Relaxed structures: TaWSe3Te

In TaWSe3Te, one Ta atom in 8 (next to 3 Se and 3 Te) was replaced by Nb, Sb or Bi. All runs used one cell of 48 atoms, in which the atoms and the lattice relaxed.

TaWSe3Te (P3m1), relaxed in r2SCAN+rVV10:
{"group": "P3m1", "cell": {"a": 3.432, "c": 26.584}, "sites": [["Se", "1a", 0, 0, 0.3039], ["Se", "1a", 0, 0, 0.9438], ["Se", "1b", "1/3", "2/3", 0.0631], ["Se", "1b", "1/3", "2/3", 0.1849], ["Se", "1b", "1/3", "2/3", 0.5639], ["Se", "1b", "1/3", "2/3", 0.6892], ["Ta", "1a", 0, 0, 0.6265], ["Ta", "1b", "1/3", "2/3", 0.3652], ["Te", "1a", 0, 0, 0.4381], ["Te", "1a", 0, 0, 0.8137], ["W", "1a", 0, 0, 0.124], ["W", "1b", "1/3", "2/3", 0.8836]]}

TaWSe3Te (P3m1), relaxed in rVV10:
{"group": "P3m1", "cell": {"a": 3.482, "c": 26.731}, "sites": [["Se", "1a", 0, 0, 0.0552], ["Se", "1a", 0, 0, 0.6971], ["Se", "1b", "1/3", "2/3", 0.31], ["Se", "1b", "1/3", "2/3", 0.4369], ["Se", "1b", "1/3", "2/3", 0.8143], ["Se", "1b", "1/3", "2/3", 0.9378], ["Ta", "1a", 0, 0, 0.3735], ["Ta", "1b", "1/3", "2/3", 0.6349], ["Te", "1a", 0, 0, 0.1869], ["Te", "1a", 0, 0, 0.561], ["W", "1a", 0, 0, 0.8761], ["W", "1b", "1/3", "2/3", 0.1161]]}

Nb substituting for Ta (next to 3 Se and 3 Te) in TaWSe3Te (P3m1), 1 in 8, relaxed in r2SCAN+rVV10:
{"group": "P3m1", "cell": {"a": 6.865, "c": 26.62}, "sites": [["Nb", "1a", 0, 0, 0.3663], ["Se", "1a", 0, 0, 0.0631], ["Se", "1a", 0, 0, 0.1847], ["Se", "1a", 0, 0, 0.5661], ["Se", "1a", 0, 0, 0.6869], ["Se", "1b", "1/3", "2/3", 0.307], ["Se", "1b", "1/3", "2/3", 0.944], ["Se", "3d", 0.0003, 0.5001, 0.1848], ["Se", "3d", 0.0024, 0.5012, 0.6897], ["Se", "3d", 0.0028, 0.5014, 0.5634], ["Se", "3d", 0.3283, 0.1641, 0.3028], ["Se", "3d", 0.3333, 0.1666, 0.944], ["Se", "3d", 0.5, 0.0001, 0.0631], ["Ta", "1b", "1/3", "2/3", 0.6266], ["Ta", "3d", 0.3462, 0.1731, 0.6265], ["Ta", "3d", 0.5095, 0.0191, 0.3643], ["Te", "1b", "1/3", "2/3", 0.4337], ["Te", "1b", "1/3", "2/3", 0.8143], ["Te", "3d", 0.3332, 0.1666, 0.8142], ["Te", "3d", 0.3347, 0.1673, 0.4393], ["W", "1a", 0, 0, 0.8839], ["W", "1b", "1/3", "2/3", 0.1239], ["W", "3d", 0.3334, 0.1667, 0.1239], ["W", "3d", 0.5001, 0.0002, 0.8839]]}

Nb substituting for Ta (next to 3 Se and 3 Te) in TaWSe3Te (P3m1), 1 in 8, relaxed in rVV10:
{"group": "P3m1", "cell": {"a": 6.964, "c": 26.736}, "sites": [["Nb", "1a", 0, 0, 0.3663], ["Se", "1a", 0, 0, 0.0621], ["Se", "1a", 0, 0, 0.1855], ["Se", "1a", 0, 0, 0.5637], ["Se", "1a", 0, 0, 0.6897], ["Se", "1b", "1/3", "2/3", 0.3059], ["Se", "1b", "1/3", "2/3", 0.945], ["Se", "3d", 0.0003, 0.5001, 0.1856], ["Se", "3d", 0.0004, 0.5002, 0.6903], ["Se", "3d", 0.0008, 0.5004, 0.5632], ["Se", "3d", 0.3284, 0.1642, 0.3016], ["Se", "3d", 0.3333, 0.1667, 0.945], ["Se", "3d", 0.5, 0.0001, 0.0621], ["Ta", "1b", "1/3", "2/3", 0.6268], ["Ta", "3d", 0.336, 0.168, 0.6267], ["Ta", "3d", 0.5095, 0.019, 0.3641], ["Te", "1b", "1/3", "2/3", 0.4347], ["Te", "1b", "1/3", "2/3", 0.8133], ["Te", "3d", 0.3333, 0.1666, 0.8132], ["Te", "3d", 0.3345, 0.1673, 0.4402], ["W", "1a", 0, 0, 0.884], ["W", "1b", "1/3", "2/3", 0.1238], ["W", "3d", 0.3335, 0.1668, 0.1238], ["W", "3d", 0.5, 0.0001, 0.884]]}

Sb substituting for Ta (next to 3 Se and 3 Te) in TaWSe3Te (P3m1), 1 in 8, relaxed in r2SCAN+rVV10:
{"group": "P3m1", "cell": {"a": 6.876, "c": 26.713}, "sites": [["Sb", "1a", 0, 0, 0.3607], ["Se", "1a", 0, 0, 0.0619], ["Se", "1a", 0, 0, 0.1831], ["Se", "1a", 0, 0, 0.5677], ["Se", "1a", 0, 0, 0.6878], ["Se", "1b", "1/3", "2/3", 0.3075], ["Se", "1b", "1/3", "2/3", 0.9432], ["Se", "3d", 0.0003, 0.5002, 0.183], ["Se", "3d", 0.0025, 0.5012, 0.6906], ["Se", "3d", 0.0033, 0.5017, 0.5648], ["Se", "3d", 0.3333, 0.1667, 0.9432], ["Se", "3d", 0.355, 0.1775, 0.3001], ["Se", "3d", 0.5, 0.0001, 0.0619], ["Ta", "1b", "1/3", "2/3", 0.6278], ["Ta", "3d", 0.3465, 0.1733, 0.6278], ["Ta", "3d", 0.5086, 0.0172, 0.3663], ["Te", "1b", "1/3", "2/3", 0.4355], ["Te", "1b", "1/3", "2/3", 0.814], ["Te", "3d", 0.3332, 0.1666, 0.8139], ["Te", "3d", 0.3544, 0.1772, 0.4442], ["W", "1a", 0, 0, 0.8834], ["W", "1b", "1/3", "2/3", 0.1224], ["W", "3d", 0.3334, 0.1667, 0.1225], ["W", "3d", 0.5001, 0.0002, 0.8834]]}

Sb substituting for Ta (next to 3 Se and 3 Te) in TaWSe3Te (P3m1), 1 in 8, relaxed in rVV10:
{"group": "P3m1", "cell": {"a": 6.983, "c": 26.839}, "sites": [["Sb", "1a", 0, 0, 0.3591], ["Se", "1a", 0, 0, 0.061], ["Se", "1a", 0, 0, 0.1838], ["Se", "1a", 0, 0, 0.5667], ["Se", "1a", 0, 0, 0.6891], ["Se", "1b", "1/3", "2/3", 0.3066], ["Se", "1b", "1/3", "2/3", 0.9443], ["Se", "3d", 0.0005, 0.5003, 0.1837], ["Se", "3d", 0.0019, 0.501, 0.6915], ["Se", "3d", 0.003, 0.5015, 0.5643], ["Se", "3d", 0.3333, 0.1667, 0.9443], ["Se", "3d", 0.3581, 0.1791, 0.2986], ["Se", "3d", 0.5001, 0.0001, 0.061], ["Ta", "1b", "1/3", "2/3", 0.628], ["Ta", "3d", 0.3443, 0.1721, 0.6279], ["Ta", "3d", 0.5086, 0.0173, 0.3662], ["Te", "1b", "1/3", "2/3", 0.4362], ["Te", "1b", "1/3", "2/3", 0.8134], ["Te", "3d", 0.3332, 0.1666, 0.8133], ["Te", "3d", 0.3523, 0.1762, 0.445], ["W", "1a", 0, 0, 0.8837], ["W", "1b", "1/3", "2/3", 0.1223], ["W", "3d", 0.3333, 0.1667, 0.1224], ["W", "3d", 0.5001, 0.0002, 0.8837]]}

Bi substituting for Ta (next to 3 Se and 3 Te) in TaWSe3Te (P3m1), 1 in 8, relaxed in r2SCAN+rVV10:
{"group": "P3m1", "cell": {"a": 6.894, "c": 26.71}, "sites": [["Bi", "1a", 0, 0, 0.3642], ["Se", "1a", 0, 0, 0.0618], ["Se", "1a", 0, 0, 0.1827], ["Se", "1a", 0, 0, 0.5679], ["Se", "1a", 0, 0, 0.688], ["Se", "1b", "1/3", "2/3", 0.3072], ["Se", "1b", "1/3", "2/3", 0.943], ["Se", "3d", 0.0002, 0.5001, 0.1827], ["Se", "3d", 0.0024, 0.5012, 0.6907], ["Se", "3d", 0.0034, 0.5017, 0.5652], ["Se", "3d", 0.3333, "1/6", 0.9431], ["Se", "3d", 0.3581, 0.179, 0.2993], ["Se", "3d", 0.5, 0, 0.0618], ["Ta", "1b", "1/3", "2/3", 0.6281], ["Ta", "3d", 0.3463, 0.1732, 0.628], ["Ta", "3d", 0.5109, 0.0218, 0.3654], ["Te", "1b", "1/3", "2/3", 0.4341], ["Te", "1b", "1/3", "2/3", 0.8141], ["Te", "3d", 0.3332, 0.1666, 0.814], ["Te", "3d", 0.3581, 0.179, 0.4452], ["W", "1a", 0, 0, 0.8834], ["W", "1b", "1/3", "2/3", 0.1222], ["W", "3d", 0.3333, 0.1667, 0.1223], ["W", "3d", 0.5001, 0.0001, 0.8834]]}

Bi substituting for Ta (next to 3 Se and 3 Te) in TaWSe3Te (P3m1), 1 in 8, relaxed in rVV10:
{"group": "P3m1", "cell": {"a": 6.995, "c": 26.847}, "sites": [["Bi", "1a", 0, 0, 0.3628], ["Se", "1a", 0, 0, 0.0608], ["Se", "1a", 0, 0, 0.1835], ["Se", "1a", 0, 0, 0.5671], ["Se", "1a", 0, 0, 0.6892], ["Se", "1b", "1/3", "2/3", 0.3062], ["Se", "1b", "1/3", "2/3", 0.9441], ["Se", "3d", 0.0005, 0.5002, 0.1833], ["Se", "3d", 0.0019, 0.5009, 0.6917], ["Se", "3d", 0.0031, 0.5016, 0.5647], ["Se", "3d", 0.3333, "1/6", 0.9442], ["Se", "3d", 0.3611, 0.1806, 0.2977], ["Se", "3d", 0.5001, 0.0001, 0.0608], ["Ta", "1b", "1/3", "2/3", 0.6283], ["Ta", "3d", 0.3444, 0.1722, 0.6282], ["Ta", "3d", 0.5107, 0.0214, 0.3653], ["Te", "1b", "1/3", "2/3", 0.4349], ["Te", "1b", "1/3", "2/3", 0.8135], ["Te", "3d", 0.3332, 0.1666, 0.8134], ["Te", "3d", 0.357, 0.1785, 0.4462], ["W", "1a", 0, 0, 0.8837], ["W", "1b", "1/3", "2/3", 0.122], ["W", "3d", 0.3333, 0.1666, 0.1221], ["W", "3d", 0.5001, 0.0002, 0.8837]]}
